Relaxed structures: K3BAs2

In K3BAs2, one As atom in 8 was replaced by P, S or Te. All runs used one cell of 24 atoms, in which the atoms and the lattice relaxed.

P substituting for As in K3BAs2 (C2/c), 1 in 8, relaxed in HSE06:
24
Lattice="0.0095 9.1036 -0.0101 -9.6918 -0.0101 0.013 1.6144 -4.5595 8.5159" pbc="T T T"
K -2.046 4.083 0.181
K -6.818 8.611 0.176
As -8.869 2.003 1.247
P -4.015 6.592 1.259
B -0.818 1.974 2.127
K -5.67 3.238 2.145
B -5.569 6.524 2.089
K -0.801 7.766 2.109
As -2.457 2.027 3.024
As -7.218 6.544 2.994
K -4.451 -0.491 4.088
K 0.401 4.067 4.083
K -8.447 0.449 4.426
K -3.62 5.045 4.396
As -0.78 -2.039 5.487
As -5.624 2.523 5.513
K -7.26 -3.247 6.391
B -2.415 -1.986 6.389
K -2.437 1.33 6.422
B -7.271 2.558 6.397
As -4.049 -2.025 7.295
As 0.776 2.506 7.266
K -1.247 -4.098 8.362
K -6.109 0.454 8.359

P substituting for As in K3BAs2 (C2/c), 1 in 8, relaxed in PBEsol:
24
Lattice="0.0077 8.964 -0.0094 -9.5167 -0.0082 0.0617 1.5431 -4.4893 8.4121" pbc="T T T"
K -2.009 4.012 0.19
K -6.692 8.471 0.202
As -8.692 1.963 1.261
P -3.931 6.484 1.252
B -0.813 1.929 2.108
K -5.577 3.188 2.146
B -5.486 6.412 2.095
K -0.802 7.642 2.093
As -2.448 1.988 3.021
As -7.131 6.435 3.012
K 0.37 3.994 4.041
K -4.394 -0.491 4.068
K -8.315 0.455 4.415
K -3.573 4.978 4.36
As -0.769 -1.998 5.418
As -5.528 2.497 5.459
B -2.403 -1.941 6.33
K -7.16 -3.194 6.356
K -2.425 1.313 6.366
B -7.17 2.536 6.36
As -4.037 -1.983 7.246
As 0.705 2.477 7.197
K -1.265 -4.024 8.28
K -6.045 0.458 8.297

P substituting for As in K3BAs2 (C2/c), 1 in 8, relaxed in r2SCAN:
24
Lattice="0.006 9.0473 -0.0088 -9.561 -0.0063 0.1154 1.5045 -4.5306 8.5317" pbc="T T T"
K -2.037 4.054 0.199
K -6.753 8.558 0.242
As -8.773 1.993 1.326
P -3.996 6.543 1.289
B -0.828 1.958 2.144
K -0.818 7.701 2.129
K -5.612 3.205 2.211
B -5.529 6.482 2.16
As -2.443 2.01 3.08
As -7.153 6.507 3.103
K 0.374 4.039 4.101
K -4.412 -0.491 4.158
K -8.404 0.458 4.527
K -3.639 5.016 4.452
As -0.838 -2.021 5.5
As -5.618 2.514 5.574
B -2.449 -1.969 6.44
K -7.229 -3.206 6.493
K -2.47 1.334 6.471
B -7.24 2.55 6.499
As 0.7 2.498 7.306
As -4.061 -2.006 7.383
K -1.295 -4.067 8.412
K -6.084 0.462 8.461

S substituting for As in K3BAs2 (C2/c), 1 in 8, spin-polarized, relaxed in HSE06:
24
Lattice="0.1533 9.2098 -0.0999 -9.5195 -0.1625 0.1127 1.4251 -4.6709 8.5774" pbc="T T T"
K -2.257 4.186 0.339
K -6.503 8.551 0.252
S -3.788 6.977 1.125
As -8.769 1.853 1.268
B -5.141 6.118 1.929
K -0.594 7.858 2.013
B -0.835 1.987 2.138
K -5.685 2.965 2.277
As -6.749 6.411 2.935
As -2.427 2.012 3.113
K 0.466 4.099 4.049
K -4.377 -0.661 4.063
K -3.599 4.929 4.51
K -8.392 0.305 4.568
As -0.878 -2.094 5.433
As -5.589 2.428 5.645
B -2.468 -2.076 6.411
K -2.467 1.278 6.448
K -7.191 -3.413 6.468
B -7.226 2.414 6.543
As 0.647 2.432 7.298
As -4.045 -2.147 7.409
K -1.244 -4.095 8.399
K -6.182 0.202 8.451

S substituting for As in K3BAs2 (C2/c), 1 in 8, spin-polarized, relaxed in PBEsol:
24
Lattice="0.146 9.0869 -0.0925 -9.3757 -0.1547 0.1403 1.38 -4.6033 8.4589" pbc="T T T"
K -2.217 4.119 0.346
K -6.405 8.437 0.267
S -3.71 6.879 1.117
As -8.625 1.825 1.259
B -5.072 6.044 1.916
K -0.598 7.768 1.999
B -0.83 1.952 2.119
K -5.598 2.91 2.257
As -6.674 6.297 2.926
As -2.417 1.975 3.11
K -4.332 -0.651 4.021
K 0.443 4.033 4.003
K -8.291 0.334 4.542
K -3.535 4.871 4.47
As -0.845 -2.059 5.355
As -5.511 2.422 5.573
B -2.444 -2.025 6.329
K -7.096 -3.363 6.404
K -2.468 1.255 6.39
B -7.146 2.413 6.487
As 0.583 2.41 7.222
As -4.025 -2.088 7.33
K -1.242 -4.016 8.288
K -6.14 0.206 8.35

S substituting for As in K3BAs2 (C2/c), 1 in 8, spin-polarized, relaxed in r2SCAN:
24
Lattice="0.1509 9.149 -0.0958 -9.438 -0.1595 0.1767 1.3559 -4.6357 8.5606" pbc="T T T"
K -6.465 8.501 0.284
K -2.25 4.159 0.357
S -3.755 6.941 1.169
As -8.717 1.838 1.308
B -5.12 6.073 1.955
K -0.597 7.799 2.024
B -0.843 1.974 2.146
K -5.65 2.935 2.309
As -6.72 6.37 2.979
As -2.414 2.001 3.152
K 0.451 4.073 4.048
K -4.352 -0.652 4.093
K -3.596 4.904 4.525
K -8.368 0.313 4.613
As -0.914 -2.075 5.432
As -5.581 2.418 5.664
B -2.49 -2.056 6.429
K -7.171 -3.38 6.5
K -2.497 1.276 6.48
B -7.205 2.408 6.586
As 0.6 2.424 7.297
As -4.057 -2.125 7.444
K -1.274 -4.068 8.412
K -6.19 0.196 8.49

Te substituting for As in K3BAs2 (C2/c), 1 in 8, spin-polarized, relaxed in HSE06:
24
Lattice="-0.0709 9.2793 0.0538 -9.7241 0.0741 0.0958 1.5869 -4.6022 8.5284" pbc="T T T"
K -1.987 4.18 0.168
K -6.957 8.82 0.32
As -8.963 2.149 1.303
Te -4.104 6.799 1.314
B -0.851 2.071 2.154
K -5.694 3.051 2.217
K -0.804 8.041 2.21
B -5.96 6.23 2.355
As -2.473 2.139 3.077
As -7.42 7.055 3.209
K 0.4 4.256 4.047
K -4.554 -0.479 4.145
K -8.582 0.698 4.584
K -3.7 5.117 4.58
As -0.855 -1.962 5.515
As -5.703 2.615 5.661
B -2.49 -1.935 6.427
K -2.461 1.378 6.37
K -7.313 -3.175 6.455
B -7.343 2.741 6.551
As -4.12 -2.01 7.339
As 0.729 2.692 7.337
K -1.155 -3.982 8.34
K -6.139 0.525 8.458

Te substituting for As in K3BAs2 (C2/c), 1 in 8, spin-polarized, relaxed in PBEsol:
24
Lattice="-0.0784 9.1455 0.0603 -9.5512 0.0821 0.1352 1.5274 -4.5308 8.4208" pbc="T T T"
K -1.955 4.104 0.168
K -6.838 8.697 0.355
As -8.785 2.111 1.301
Te -4.036 6.677 1.315
B -0.84 2.029 2.13
K -5.597 3.009 2.217
K -0.817 7.94 2.191
B -5.88 6.145 2.371
As -2.455 2.096 3.074
As -7.336 6.975 3.226
K 0.39 4.18 3.995
K -4.483 -0.472 4.111
K -3.636 5.052 4.55
K -8.461 0.716 4.572
As -0.83 -1.934 5.428
As -5.612 2.604 5.613
K -2.456 1.363 6.314
K -7.204 -3.117 6.408
B -2.461 -1.885 6.356
B -7.251 2.73 6.516
As -4.088 -1.951 7.285
As 0.647 2.663 7.272
K -1.17 -3.909 8.244
K -6.073 0.537 8.382

Te substituting for As in K3BAs2 (C2/c), 1 in 8, spin-polarized, relaxed in r2SCAN:
24
Lattice="-0.08 9.2165 0.057 -9.621 0.0835 0.1848 1.4967 -4.5703 8.5325" pbc="T T T"
K -1.992 4.146 0.181
K -6.926 8.769 0.392
As -8.887 2.147 1.364
Te -4.103 6.745 1.35
B -0.854 2.054 2.161
K -0.84 7.983 2.224
K -5.644 3.017 2.272
B -5.936 6.186 2.463
As -2.452 2.11 3.123
As -7.392 7.04 3.294
K 0.397 4.217 4.053
K -4.513 -0.47 4.201
K -3.698 5.08 4.621
K -8.565 0.707 4.664
As -0.904 -1.951 5.518
As -5.71 2.615 5.704
K -2.497 1.385 6.414
K -7.291 -3.128 6.529
B -2.517 -1.913 6.464
B -7.329 2.736 6.628
As -4.125 -1.977 7.412
As 0.663 2.673 7.363
K -1.198 -3.956 8.366
K -6.135 0.541 8.531
